Relaxed structures: PdAu2Sn6

Films of PdAu2Sn6 with (100) faces were cut to different thicknesses. Each has the bulk's composition, and bare surfaces. Indices refer to the conventional cell of the ordered crystal (C2/m). The in-plane lattice was held at the bulk's, and all atoms relaxed.

PdAu2Sn6 (C2/m), relaxed in PBEsol:
{"group": "C2/m", "cell": {"a": 13.162, "b": 4.871, "c": 9.387, "beta": 130.12}, "sites": [["Au", "4i", 0.1485, 0, 0.5767], ["Pd", "2a", 0, 0, 0], ["Sn", "4i", 0.0736, 0, 0.79], ["Sn", "4i", 0.1278, 0.5, 0.0251], ["Sn", "4i", 0.2351, 0, 0.3628]]}

The (100) surface of PdAu2Sn6 (C2/m), 5.0 Å film, relaxed in r2SCAN:
9
Lattice="9.363 0 0 0 4.9764 0 0 0 17.726" pbc="T T F"
Sn 5.746 2.488 6.575
Sn 3.786 0 7.408
Au 8.236 2.488 7.595
Sn 1.702 2.488 7.831
Pd 4.224 2.488 8.863
Sn 6.745 2.488 9.895
Au 0.212 2.488 10.131
Sn 4.661 0 10.318
Sn 2.701 2.488 11.151

The (100) surface of PdAu2Sn6 (C2/m), 5.0 Å film, relaxed in PBEsol:
9
Lattice="9.3926 0 0 0 4.8622 0 0 0 17.726" pbc="T T F"
Sn 5.806 2.431 6.616
Sn 3.801 0 7.391
Au 8.294 2.431 7.608
Sn 1.706 2.431 7.842
Pd 4.237 2.431 8.863
Sn 6.768 2.431 9.884
Au 0.18 2.431 10.118
Sn 4.673 0 10.335
Sn 2.668 2.431 11.11

The (100) surface of PdAu2Sn6 (C2/m), 10.1 Å film, relaxed in r2SCAN:
18
Lattice="9.363 0 0 0 4.9764 0 0 0 22.7669" pbc="T T F"
Sn 5.761 2.488 6.597
Sn 3.668 0 7.244
Au 8.352 2.488 7.54
Sn 1.697 2.488 7.965
Pd 4.219 2.488 8.915
Sn 6.826 2.488 9.739
Sn 5.019 0 10.009
Au 0.145 2.488 10.435
Sn 2.801 2.488 11.219
Sn 0.507 0 11.548
Au 3.163 0 12.332
Sn 7.652 2.488 12.758
Sn 5.845 0 13.028
Pd 8.452 0 13.852
Sn 1.611 0 14.802
Au 4.319 0 15.227
Sn 9.003 2.488 15.523
Sn 6.91 0 16.169

The (100) surface of PdAu2Sn6 (C2/m), 10.1 Å film, relaxed in PBEsol:
18
Lattice="9.3926 0 0 0 4.8622 0 0 0 22.7669" pbc="T T F"
Sn 5.838 2.431 6.648
Sn 3.737 0 7.216
Au 8.405 2.431 7.628
Sn 1.734 2.431 7.917
Pd 4.238 2.431 8.915
Sn 6.829 2.431 9.786
Sn 4.952 0 10.061
Au 0.179 2.431 10.338
Sn 2.81 2.431 11.207
Sn 0.509 0 11.56
Au 3.139 0 12.428
Sn 7.759 2.431 12.706
Sn 5.882 0 12.981
Pd 8.473 0 13.852
Sn 1.585 0 14.85
Au 4.306 0 15.139
Sn 8.974 2.431 15.551
Sn 6.873 0 16.119

The (100) surface of PdAu2Sn6 (C2/m), 15.1 Å film, relaxed in r2SCAN:
27
Lattice="9.363 0 0 0 4.9764 0 0 0 27.8077" pbc="T T F"
Sn 5.769 2.488 6.577
Sn 3.678 0 7.311
Au 8.343 2.488 7.527
Sn 1.67 2.488 8.002
Pd 4.201 2.488 8.899
Sn 6.799 2.488 9.709
Sn 5.053 0 10.065
Au 0.118 2.488 10.441
Sn 2.795 2.488 11.209
Sn 0.467 0 11.499
Au 3.22 0 12.309
Sn 7.517 2.488 12.69
Sn 5.821 0 13.203
Pd 8.447 0 13.904
Sn 1.71 0 14.605
Sn 0.014 2.488 15.118
Au 4.312 0 15.499
Sn 7.064 0 16.309
Sn 4.736 2.488 16.599
Au 7.413 2.488 17.367
Sn 2.478 0 17.742
Sn 0.733 2.488 18.099
Pd 3.33 2.488 18.909
Sn 5.861 2.488 19.806
Au 8.551 2.488 20.281
Sn 3.853 0 20.496
Sn 1.762 2.488 21.23

The (100) surface of PdAu2Sn6 (C2/m), 15.1 Å film, relaxed in PBEsol:
27
Lattice="9.3926 0 0 0 4.8622 0 0 0 27.8077" pbc="T T F"
Sn 5.842 2.431 6.609
Sn 3.746 0 7.279
Au 8.415 2.431 7.567
Sn 1.722 2.431 7.945
Pd 4.238 2.431 8.904
Sn 6.827 2.431 9.706
Sn 5.003 0 10.113
Au 0.161 2.431 10.329
Sn 2.808 2.431 11.194
Sn 0.488 0 11.53
Au 3.212 0 12.409
Sn 7.633 2.431 12.612
Sn 5.87 0 13.134
Pd 8.474 0 13.904
Sn 1.686 0 14.674
Sn 9.315 2.431 15.195
Au 4.344 0 15.398
Sn 7.067 0 16.278
Sn 4.748 2.431 16.614
Au 7.395 2.431 17.479
Sn 2.552 0 17.694
Sn 0.729 2.431 18.102
Pd 3.318 2.431 18.903
Sn 5.833 2.431 19.863
Au 8.533 2.431 20.241
Sn 3.81 0 20.529
Sn 1.713 2.431 21.199

The (100) surface of PdAu2Sn6 (C2/m), 20.2 Å film, relaxed in r2SCAN:
36
Lattice="9.363 0 0 0 4.9764 0 0 0 32.8486" pbc="T T F"
Sn 5.77 2.488 6.611
Sn 3.67 0 7.301
Au 8.327 2.488 7.587
Sn 1.663 2.488 7.994
Pd 4.175 2.488 8.896
Sn 6.756 2.488 9.757
Sn 5.006 0 10.066
Au 0.11 2.488 10.432
Sn 2.783 2.488 11.213
Sn 0.45 0 11.479
Au 3.199 0 12.32
Sn 7.537 2.488 12.712
Sn 5.803 0 13.206
Pd 8.426 0 13.879
Sn 1.678 0 14.601
Sn 0.026 2.488 15.169
Au 4.284 0 15.504
Sn 7.045 0 16.28
Sn 4.71 2.488 16.569
Au 7.472 2.488 17.345
Sn 2.366 0 17.68
Sn 0.714 2.488 18.248
Pd 3.329 2.488 18.969
Sn 5.953 2.488 19.643
Sn 4.218 0 20.137
Au 8.556 2.488 20.529
Sn 1.942 2.488 21.369
Sn 8.972 0 21.635
Au 2.282 0 22.416
Sn 6.75 2.488 22.782
Sn 4.999 0 23.091
Pd 7.58 0 23.953
Sn 0.729 0 24.855
Au 3.428 0 25.262
Sn 8.086 2.488 25.548
Sn 5.985 0 26.238

The (100) surface of PdAu2Sn6 (C2/m), 20.2 Å film, relaxed in PBEsol:
36
Lattice="9.3926 0 0 0 4.8622 0 0 0 32.8486" pbc="T T F"
Sn 5.862 2.431 6.632
Sn 3.759 0 7.255
Au 8.412 2.431 7.615
Sn 1.725 2.431 7.939
Pd 4.228 2.431 8.888
Sn 6.805 2.431 9.754
Sn 4.985 0 10.093
Au 0.158 2.431 10.332
Sn 2.807 2.431 11.181
Sn 0.483 0 11.512
Au 3.223 0 12.387
Sn 7.651 2.431 12.648
Sn 5.865 0 13.139
Pd 8.47 0 13.893
Sn 1.678 0 14.624
Sn 9.357 2.431 15.231
Au 4.319 0 15.393
Sn 7.057 0 16.257
Sn 4.735 2.431 16.591
Au 7.473 2.431 17.456
Sn 2.436 0 17.617
Sn 0.722 2.431 18.224
Pd 3.323 2.431 18.955
Sn 5.927 2.431 19.709
Sn 4.141 0 20.201
Au 8.569 2.431 20.462
Sn 1.917 2.431 21.336
Sn 8.986 0 21.667
Au 2.241 0 22.516
Sn 6.808 2.431 22.756
Sn 4.987 0 23.095
Pd 7.564 0 23.961
Sn 0.675 0 24.91
Au 3.381 0 25.234
Sn 8.033 2.431 25.593
Sn 5.93 0 26.217
